Relaxed structures: ZrTi3Si2Ge2

Hydrostatic pressure was applied to ZrTi3Si2Ge2. The atoms and the lattice relaxed at each pressure.

ZrTi3Si2Ge2 (Pmm2), unstable to distortion according to a learned potential, relaxed in PBE (VASP):
{"group": "Pmm2", "cell": {"a": 3.748, "b": 7.527, "c": 4.663}, "sites": [["Ge", "2h", 0.5, 0.2379, 0.0714], ["Si", "2g", 0, 0.247, 0.5341], ["Ti", "1a", 0, 0, 0.0948], ["Ti", "1c", 0.5, 0, 0.5912], ["Ti", "1d", 0.5, 0.5, 0.506], ["Zr", "1b", 0, 0.5, 0.003]]}

ZrTi3Si2Ge2 (Pmm2), unstable to distortion according to a learned potential, relaxed in LDA (CP2K):
{"group": "Pmm2", "cell": {"a": 3.663, "b": 7.41, "c": 4.557}, "sites": [["Ge", "2h", 0.5, 0.2375, 0.0733], ["Si", "2g", 0, 0.2465, 0.533], ["Ti", "1a", 0, 0, 0.0962], ["Ti", "1c", 0.5, 0, 0.5964], ["Ti", "1d", 0.5, 0.5, 0.502], ["Zr", "1b", 0, 0.5, 0.9989]]}

ZrTi3Si2Ge2 (Pmm2), at 4 GPa, relaxed in PBE (VASP):
{"group": "Pmm2", "cell": {"a": 3.714, "b": 7.553, "c": 4.521}, "sites": [["Ge", "2h", 0.5, 0.2386, 0.0646], ["Si", "2g", 0, 0.2453, 0.5403], ["Ti", "1a", 0, 0, 0.0837], ["Ti", "1c", 0.5, 0, 0.5824], ["Ti", "1d", 0.5, 0.5, 0.5162], ["Zr", "1b", 0, 0.5, 0.014]]}

ZrTi3Si2Ge2 (Pmm2), at 4 GPa, relaxed in LDA (CP2K):
{"group": "Pmm2", "cell": {"a": 3.632, "b": 7.465, "c": 4.407}, "sites": [["Ge", "2h", 0.5, 0.2385, 0.0637], ["Si", "2g", 0, 0.2447, 0.5415], ["Ti", "1a", 0, 0, 0.0808], ["Ti", "1c", 0.5, 0, 0.5816], ["Ti", "1d", 0.5, 0.5, 0.5175], ["Zr", "1b", 0, 0.5, 0.0158]]}

ZrTi3Si2Ge2 (Pmm2), at 8 GPa, relaxed in PBE (VASP):
{"group": "Pmm2", "cell": {"a": 3.696, "b": 7.588, "c": 4.366}, "sites": [["Ge", "2h", 0.5, 0.2396, 0.051], ["Si", "2g", 0, 0.2438, 0.5507], ["Ti", "1a", 0, 0, 0.0509], ["Ti", "1c", 0.5, 0, 0.5509], ["Ti", "1d", 0.5, 0.5, 0.5505], ["Zr", "1b", 0, 0.5, 0.0504]]}

ZrTi3Si2Ge2 (Pmm2), at 8 GPa, relaxed in LDA (CP2K):
{"group": "Pmm2", "cell": {"a": 3.612, "b": 7.492, "c": 4.282}, "sites": [["Ge", "2h", 0.5, 0.2392, 0.0514], ["Si", "2g", 0, 0.2436, 0.5507], ["Ti", "1a", 0, 0, 0.0514], ["Ti", "1c", 0.5, 0, 0.5514], ["Ti", "1d", 0.5, 0.5, 0.5495], ["Zr", "1b", 0, 0.5, 0.0496]]}

ZrTi3Si2Ge2 (Pmm2), at 12 GPa, relaxed in PBE (VASP):
{"group": "Pmm2", "cell": {"a": 3.681, "b": 7.557, "c": 4.287}, "sites": [["Ge", "2h", 0.5, 0.2398, 0.0516], ["Si", "2g", 0, 0.2434, 0.5506], ["Ti", "1a", 0, 0, 0.0521], ["Ti", "1c", 0.5, 0, 0.552], ["Ti", "1d", 0.5, 0.5, 0.5488], ["Zr", "1b", 0, 0.5, 0.0487]]}

ZrTi3Si2Ge2 (Pmm2), at 12 GPa, relaxed in LDA (CP2K):
{"group": "Pmm2", "cell": {"a": 3.595, "b": 7.472, "c": 4.209}, "sites": [["Ge", "2h", 0.5, 0.2394, 0.0512], ["Si", "2g", 0, 0.2433, 0.5509], ["Ti", "1a", 0, 0, 0.0508], ["Ti", "1c", 0.5, 0, 0.5509], ["Ti", "1d", 0.5, 0.5, 0.5501], ["Zr", "1b", 0, 0.5, 0.0501]]}

ZrTi3Si2Ge2 (Pmm2), at 16 GPa, relaxed in PBE (VASP):
{"group": "Pmm2", "cell": {"a": 3.665, "b": 7.528, "c": 4.22}, "sites": [["Ge", "2h", 0.5, 0.2399, 0.051], ["Si", "2g", 0, 0.2432, 0.5509], ["Ti", "1a", 0, 0, 0.0508], ["Ti", "1c", 0.5, 0, 0.5508], ["Ti", "1d", 0.5, 0.5, 0.5503], ["Zr", "1b", 0, 0.5, 0.0504]]}

ZrTi3Si2Ge2 (Pmm2), at 16 GPa, relaxed in LDA (CP2K):
{"group": "Pmm2", "cell": {"a": 3.58, "b": 7.454, "c": 4.144}, "sites": [["Ge", "2h", 0.5, 0.2397, 0.051], ["Si", "2g", 0, 0.2431, 0.5509], ["Ti", "1a", 0, 0, 0.0507], ["Ti", "1c", 0.5, 0, 0.5508], ["Ti", "1d", 0.5, 0.5, 0.5503], ["Zr", "1b", 0, 0.5, 0.0503]]}
